Relaxed structures: Cr4AlGa

In Cr4AlGa, every Al atom was replaced by Mg, Zn, In or Tl. Each began in the structure of Cr4AlGa, and the atoms and the lattice relaxed within its symmetry.

Cr4AlGa (P4/nmm), relaxed in r2SCAN (doubtful: the cells may be in different spin or electronic states, so their differences needn't come from the stated change):
{"group": "P4/nmm", "origin": 2, "cell": {"a": 2.939, "c": 17.088}, "sites": [["Al", "2c", 0.25, 0.25, 0.6262], ["Cr", "2c", 0.25, 0.25, 0.2811], ["Cr", "2c", 0.25, 0.25, 0.4672], ["Cr", "2c", 0.25, 0.25, 0.785], ["Cr", "2c", 0.25, 0.25, 0.9668], ["Ga", "2c", 0.25, 0.25, 0.1239]]}

Cr4AlGa (P4/nmm), relaxed in PBEsol:
{"group": "P4/nmm", "origin": 2, "cell": {"a": 2.933, "c": 16.942}, "sites": [["Al", "2c", 0.25, 0.25, 0.6263], ["Cr", "2c", 0.25, 0.25, 0.281], ["Cr", "2c", 0.25, 0.25, 0.467], ["Cr", "2c", 0.25, 0.25, 0.7853], ["Cr", "2c", 0.25, 0.25, 0.9666], ["Ga", "2c", 0.25, 0.25, 0.1237]]}

Cr4AlGa (P4/nmm), relaxed in HSE06:
{"group": "P4/nmm", "origin": 2, "cell": {"a": 2.909, "c": 17.278}, "sites": [["Al", "2c", 0.25, 0.25, 0.6256], ["Cr", "2c", 0.25, 0.25, 0.2813], ["Cr", "2c", 0.25, 0.25, 0.468], ["Cr", "2c", 0.25, 0.25, 0.7829], ["Cr", "2c", 0.25, 0.25, 0.9679], ["Ga", "2c", 0.25, 0.25, 0.1245]]}

Cr4MgGa (P4/nmm), spin-polarized, not the ground state, relaxed in PBEsol (doubtful):
{"group": "P4/nmm", "origin": 2, "cell": {"a": 2.966, "c": 17.85}, "sites": [["Cr", "2c", 0.25, 0.25, 0.2626], ["Cr", "2c", 0.25, 0.25, 0.473], ["Cr", "2c", 0.25, 0.25, 0.7963], ["Cr", "2c", 0.25, 0.25, 0.9677], ["Ga", "2c", 0.25, 0.25, 0.1153], ["Mg", "2c", 0.25, 0.25, 0.6326]]}

Cr4ZnGa (P4/nmm), spin-polarized, not the ground state, relaxed in PBEsol (doubtful):
{"group": "P4/nmm", "origin": 2, "cell": {"a": 2.95, "c": 16.759}, "sites": [["Cr", "2c", 0.25, 0.25, 0.2826], ["Cr", "2c", 0.25, 0.25, 0.468], ["Cr", "2c", 0.25, 0.25, 0.7835], ["Cr", "2c", 0.25, 0.25, 0.9658], ["Ga", "2c", 0.25, 0.25, 0.124], ["Zn", "2c", 0.25, 0.25, 0.6246]]}

Cr4InGa (P4/nmm), spin-polarized, relaxed in PBEsol (doubtful):
{"group": "P4/nmm", "origin": 2, "cell": {"a": 2.981, "c": 17.729}, "sites": [["Cr", "2c", 0.25, 0.25, 0.2627], ["Cr", "2c", 0.25, 0.25, 0.4704], ["Cr", "2c", 0.25, 0.25, 0.7991], ["Cr", "2c", 0.25, 0.25, 0.9674], ["Ga", "2c", 0.25, 0.25, 0.1154], ["In", "2c", 0.25, 0.25, 0.6338]]}

Cr4TlGa (P4/nmm), spin-polarized, relaxed in PBEsol (doubtful):
{"group": "P4/nmm", "origin": 2, "cell": {"a": 2.985, "c": 18.082}, "sites": [["Cr", "2c", 0.25, 0.25, 0.2569], ["Cr", "2c", 0.25, 0.25, 0.4712], ["Cr", "2c", 0.25, 0.25, 0.8034], ["Cr", "2c", 0.25, 0.25, 0.968], ["Ga", "2c", 0.25, 0.25, 0.1129], ["Tl", "2c", 0.25, 0.25, 0.6362]]}

Cr4MgGa (P4/nmm), held on the lattice of Cr4AlGa, spin-polarized, relaxed in r2SCAN (doubtful):
{"group": "P4/nmm", "origin": 2, "cell": {"a": 2.939, "c": 17.085}, "sites": [["Cr", "2c", 0.25, 0.25, 0.2724], ["Cr", "2c", 0.25, 0.25, 0.4709], ["Cr", "2c", 0.25, 0.25, 0.7958], ["Cr", "2c", 0.25, 0.25, 0.9664], ["Ga", "2c", 0.25, 0.25, 0.1165], ["Mg", "2c", 0.25, 0.25, 0.6279]]}

Cr4MgGa (P4/nmm), held on the lattice of Cr4AlGa, spin-polarized, relaxed in PBEsol (doubtful):
{"group": "P4/nmm", "origin": 2, "cell": {"a": 2.933, "c": 16.942}, "sites": [["Cr", "2c", 0.25, 0.25, 0.2679], ["Cr", "2c", 0.25, 0.25, 0.4717], ["Cr", "2c", 0.25, 0.25, 0.7934], ["Cr", "2c", 0.25, 0.25, 0.9665], ["Ga", "2c", 0.25, 0.25, 0.1178], ["Mg", "2c", 0.25, 0.25, 0.6311]]}
